Tetragonal Ca2AgPd3Al4 from first principles

This crystal was built from Sr2PtPd3Al4 (P-4m2) by replacing Pt by Ag, then replacing Sr by Ca.

How was it computed?
Structure relaxed by r2SCAN in the program VASP. Relaxed separately: PBEsol (VASP) and the machine-learned potential PET-OMAD-S.

Computing times, on virtual CPUs of a shared AMD EPYC server
Method | k-points | One run
r2SCAN (VASP) | 7×7×3 | 3 min on 1 CPU
PBEsol (VASP) | 7×7×3 | 68 s on 1 CPU
revTPSS (VASP) | 7×7×3 | 25 min on 1 CPU
PET-OMAD-S | n/a | under 1 s on 1 CPU
One run is the wall time to compute the 10-atom cell from scratch, at fixed geometry with those k-points, plus any analysis of its bands, orbitals and charges, which differs between methods.

The density of states is a broadened average over interpolated bands, and can be 20% or more from the value at the Fermi level itself.

Where are the atoms?
The crystal is tetragonal (P-4m2). Its primitive cell in POSCAR format:
Ca2AgPd3Al4
1.0
0 -4.3505 0
4.3505 0 0
0 0 10.2138
Al Ca Pd Ag
4 2 3 1
Direct
0.5 0.5 0.5
0 0 0.5
0.5 0 0.8697
0 0.5 0.1303
0.5 0 0.2487
0 0.5 0.7513
0 0 0
0.5 0 0.6282
0 0.5 0.3718
0.5 0.5 0

What does the calculation predict?
Method | Formation energy (eV/atom) | Volume per atom (Å³) | Bulk modulus (GPa) | Density of states at E_F (states/eV per atom)
r2SCAN | −0.663 | 19.33 | n/a | 0.52
PBEsol | −0.637 | 18.93 | n/a | 0.60
PET-OMAD-S | −0.642 | 18.89 | 86 | n/a

It has no band gap in r2SCAN.

What is known of its stability?
At 0 K, PET-OMAD-S finds no imaginary vibration in a supercell of 40 atoms.